TmCo4Ge2 (P42/mnm)

The starting structure is Materials Project mp-1207971.

VASP relaxed the atoms and the lattice in PBE, with PBE PAW potentials (Co, Ge_d, Tm_3), a 520 eV cutoff, Gaussian smearing of 0.1 eV and 4×4×7 k-points along the computed cell's own vectors. The spins are collinear and spin–orbit coupling is left out, so no moment has an orbital part. An atom's moment is the part within a sphere round it, so the atoms' moments needn't add up to the cell's. In a test, a search of spin orders like the one below ended with antiparallel spins for three in four known antiferromagnets, and with parallel ones for seven in eight ferromagnets.

Computing times, on virtual CPUs of a shared server
Method | k-points | Work | Runs | Total CPU time
PBE (VASP) | 4×4×7 | 1 cell of 14 atoms, relaxed | 5 | 8.7 h
A total includes any relaxation, mostly from another method's geometry, and further runs for band edges, spin states, other properties or references, whose cells and meshes can differ.

The 4f electrons of Tm are frozen in the core, as in Tm³⁺, so no computed moment includes theirs. By Hund's rules the free ion has 7 μB, from spin and orbit together, and a crystal's field can lower that. The PBE formation energy is against the pure elements, each relaxed by the same method, and has no fitted corrections. In a test on known compounds, such values lay typically 0.05 eV per atom from measured enthalpies, and over 0.18 in one case of ten. It doesn't show whether the crystal is stable against other compounds.

The crystal is tetragonal (P42/mnm). Its 14-atom cell in POSCAR format:
TmCo4Ge2
1.0
7.2182 0 0
0 7.2182 0
0 0 3.6885
Co Ge Tm
8 4 2
Direct
0.5806 0.1472 0
0.4194 0.8528 0
0.6472 0.9194 0.5
0.0806 0.3528 0.5
0.3528 0.0806 0.5
0.9194 0.6472 0.5
0.1472 0.5806 0
0.8528 0.4194 0
0.2773 0.2773 0
0.7227 0.7227 0
0.7773 0.2227 0.5
0.2227 0.7773 0.5
0 0 0
0.5 0.5 0.5

Spin moments in μB, without the 4f electrons of Tm, in the same order of atoms:
PBE: 0.10 0.10 0.10 0.10 0.10 0.10 0.10 0.10 −0.01 −0.01 −0.01 −0.01 −0.02 −0.02

Property | Method and value
Net spin moment of the 14-atom cell, without the 4f electrons of Tm | PBE gives 0.68 μB
Formation energy | PBE gives −0.388 eV/atom
Volume | PBE gives 13.73 Å³ per atom

In PBE the state given has parallel spins, and no gap or one of under 0.1 eV. Its spins started with sizes of 2.5 μB on Co. The crystal was first relaxed from a start with parallel spins, and two other patterns of signs were then tried at that geometry. The first state is the one given. The nearest other had antiparallel spins that cancel, and lay within 1 meV per atom of Co of it, above or below. So small a difference leaves the true order open. The relaxation kept the symmetry of the atoms and their starting spins. Any distortions of under 0.02 Å were then averaged out.